Relaxed structures: TiZn

Films of TiZn with (110) faces were cut to different thicknesses. Each has the bulk's composition, and bare surfaces. The in-plane lattice was held at the bulk's, and all atoms relaxed.

The (110) surface of TiZn (Pm-3m), 11.0 Å film, relaxed in PBEsol (GPAW):
10
Lattice="3.0984 0 0 0 4.3818 0 0 0 21.7723" pbc="T T F"
Zn 1.549 0 6.489
Ti 0 2.191 6.486
Ti 0 0 8.685
Zn 1.549 2.191 8.687
Zn 1.549 0 10.886
Ti 0 2.191 10.886
Ti 0 0 13.087
Zn 1.549 2.191 13.086
Zn 1.549 0 15.283
Ti 0 2.191 15.286

The (110) surface of TiZn (Pm-3m), 13.2 Å film, relaxed in PBEsol (GPAW):
12
Lattice="3.0984 0 0 0 4.3818 0 0 0 23.9653" pbc="T T F"
Zn 1.549 0 6.272
Ti 0 2.191 6.606
Ti 0 0 8.541
Zn 1.549 2.191 8.815
Zn 1.549 0 10.739
Ti 0 2.191 10.974
Ti 0 0 12.992
Zn 1.549 2.191 13.226
Zn 1.549 0 15.15
Ti 0 2.191 15.425
Ti 0 0 17.359
Zn 1.549 2.191 17.694
